Relaxed structures: KAuPSe3

A uniaxial stress strained KAuPSe3 along [100]. Positive strain is tensile. The atoms and the rest of the lattice relaxed, so that the only stress is the imposed one.

KAuPSe3 (C2/m), unstable to distortion according to a learned potential, relaxed in HSE06 (VASP):
{"group": "C2/m", "cell": {"a": 12.496, "b": 7.383, "c": 8.169, "beta": 114.11}, "sites": [["Au", "4g", 0, 0.2557, 0], ["K", "4i", 0.2006, 0, 0.7438], ["P", "4i", 0.0232, 0.5, 0.6484], ["Se", "4i", 0.2092, 0.5, 0.7927], ["Se", "8j", 0.0697, 0.2533, 0.3231]]}

KAuPSe3 (C2/m), unstable to distortion according to a learned potential, relaxed in PBEsol (GPAW):
{"group": "C2/m", "cell": {"a": 11.9, "b": 7.199, "c": 8.079, "beta": 114.54}, "sites": [["Au", "4g", 0, 0.2289, 0], ["K", "4i", 0.1977, 0, 0.7493], ["P", "4i", 0.0228, 0.5, 0.65], ["Se", "4i", 0.221, 0.5, 0.8013], ["Se", "8j", 0.08, 0.2454, 0.329]]}

KAuPSe3 (C2/m), unstable to distortion according to a learned potential, relaxed in r2SCAN (VASP):
{"group": "C2/m", "cell": {"a": 12.326, "b": 7.3, "c": 8.174, "beta": 115.23}, "sites": [["Au", "4g", 0, 0.2466, 0], ["K", "4i", 0.202, 0, 0.7444], ["P", "4i", 0.0245, 0.5, 0.6499], ["Se", "4i", 0.2152, 0.5, 0.8004], ["Se", "8j", 0.0715, 0.2493, 0.3252]]}

KAuPSe3 (C2/m), -1.2% uniaxial strain along [100], relaxed in HSE06 (VASP):
{"group": "C2/m", "cell": {"a": 12.351, "b": 7.418, "c": 8.161, "beta": 113.79}, "sites": [["Au", "4g", 0, 0.257, 0], ["K", "4i", 0.1988, 0, 0.744], ["P", "4i", 0.0229, 0.5, 0.6482], ["Se", "4i", 0.2104, 0.5, 0.7926], ["Se", "8j", 0.0713, 0.2546, 0.3231]]}

KAuPSe3 (C2/m), -1.2% uniaxial strain along [100], relaxed in PBEsol (GPAW):
{"group": "C2/m", "cell": {"a": 11.756, "b": 7.233, "c": 8.068, "beta": 114.07}, "sites": [["Au", "4g", 0, 0.2311, 0], ["K", "4i", 0.1952, 0, 0.7495], ["P", "4i", 0.0221, 0.5, 0.6495], ["Se", "4i", 0.2218, 0.5, 0.8013], ["Se", "8j", 0.082, 0.2467, 0.3286]]}

KAuPSe3 (C2/m), -1.2% uniaxial strain along [100], relaxed in r2SCAN (VASP):
{"group": "C2/m", "cell": {"a": 12.181, "b": 7.332, "c": 8.159, "beta": 114.77}, "sites": [["Au", "4g", 0, 0.2476, 0], ["K", "4i", 0.1996, 0, 0.7445], ["P", "4i", 0.0239, 0.5, 0.6495], ["Se", "4i", 0.2159, 0.5, 0.8002], ["Se", "8j", 0.0735, 0.2506, 0.3252]]}

KAuPSe3 (C2/m), +1.2% uniaxial strain along [100], relaxed in HSE06 (VASP):
{"group": "C2/m", "cell": {"a": 12.651, "b": 7.357, "c": 8.181, "beta": 114.41}, "sites": [["Au", "4g", 0, 0.2555, 0], ["K", "4i", 0.2024, 0, 0.7436], ["P", "4i", 0.0235, 0.5, 0.6486], ["Se", "4i", 0.2078, 0.5, 0.7926], ["Se", "8j", 0.068, 0.2522, 0.323]]}

KAuPSe3 (C2/m), +1.2% uniaxial strain along [100], relaxed in PBEsol (GPAW):
{"group": "C2/m", "cell": {"a": 12.042, "b": 7.171, "c": 8.093, "beta": 115.0}, "sites": [["Au", "4g", 0, 0.2277, 0], ["K", "4i", 0.2, 0, 0.7491], ["P", "4i", 0.0234, 0.5, 0.6504], ["Se", "4i", 0.2203, 0.5, 0.8012], ["Se", "8j", 0.078, 0.2442, 0.3291]]}

KAuPSe3 (C2/m), +1.2% uniaxial strain along [100], relaxed in r2SCAN (VASP):
{"group": "C2/m", "cell": {"a": 12.477, "b": 7.275, "c": 8.192, "beta": 115.71}, "sites": [["Au", "4g", 0, 0.2464, 0], ["K", "4i", 0.2043, 0, 0.7441], ["P", "4i", 0.0252, 0.5, 0.6503], ["Se", "4i", 0.2145, 0.5, 0.8005], ["Se", "8j", 0.0695, 0.2483, 0.3252]]}

KAuPSe3 (C2/m), +2.4% uniaxial strain along [100], relaxed in HSE06 (VASP):
{"group": "C2/m", "cell": {"a": 12.799, "b": 7.336, "c": 8.194, "beta": 114.74}, "sites": [["Au", "4g", 0, 0.2553, 0], ["K", "4i", 0.2043, 0, 0.7433], ["P", "4i", 0.0238, 0.5, 0.6488], ["Se", "4i", 0.2067, 0.5, 0.7926], ["Se", "8j", 0.0663, 0.2513, 0.3229]]}

KAuPSe3 (C2/m), +2.4% uniaxial strain along [100], relaxed in PBEsol (GPAW):
{"group": "C2/m", "cell": {"a": 12.183, "b": 7.147, "c": 8.118, "beta": 115.67}, "sites": [["Au", "4g", 0, 0.2277, 0], ["K", "4i", 0.2031, 0, 0.7495], ["P", "4i", 0.0246, 0.5, 0.651], ["Se", "4i", 0.2205, 0.5, 0.8016], ["Se", "8j", 0.0753, 0.2431, 0.3292]]}

KAuPSe3 (C2/m), +2.4% uniaxial strain along [100], relaxed in r2SCAN (VASP):
{"group": "C2/m", "cell": {"a": 12.624, "b": 7.256, "c": 8.211, "beta": 116.22}, "sites": [["Au", "4g", 0, 0.2466, 0], ["K", "4i", 0.2066, 0, 0.744], ["P", "4i", 0.0259, 0.5, 0.6507], ["Se", "4i", 0.214, 0.5, 0.8008], ["Se", "8j", 0.0674, 0.2475, 0.325]]}

KAuPSe3 (C2/m), +2.4% uniaxial strain along [100], other dimensions held, relaxed in HSE06 (VASP):
{"group": "C2/m", "cell": {"a": 12.801, "b": 7.386, "c": 8.206, "beta": 114.67}, "sites": [["Au", "4g", 0, 0.2578, 0], ["K", "4i", 0.2041, 0, 0.7434], ["P", "4i", 0.0241, 0.5, 0.6488], ["Se", "4i", 0.2067, 0.5, 0.7919], ["Se", "8j", 0.066, 0.2529, 0.3223]]}

KAuPSe3 (C2/m), +2.4% uniaxial strain along [100], other dimensions held, relaxed in PBEsol (GPAW):
{"group": "C2/m", "cell": {"a": 12.184, "b": 7.197, "c": 8.11, "beta": 115.01}, "sites": [["Au", "4g", 0, 0.2289, 0], ["K", "4i", 0.2017, 0, 0.7492], ["P", "4i", 0.024, 0.5, 0.6507], ["Se", "4i", 0.2186, 0.5, 0.7995], ["Se", "8j", 0.0757, 0.2445, 0.3282]]}

KAuPSe3 (C2/m), +2.4% uniaxial strain along [100], other dimensions held, relaxed in r2SCAN (VASP):
{"group": "C2/m", "cell": {"a": 12.625, "b": 7.301, "c": 8.211, "beta": 115.8}, "sites": [["Au", "4g", 0, 0.2483, 0], ["K", "4i", 0.2059, 0, 0.744], ["P", "4i", 0.0257, 0.5, 0.6505], ["Se", "4i", 0.213, 0.5, 0.7992], ["Se", "8j", 0.0675, 0.2488, 0.3242]]}
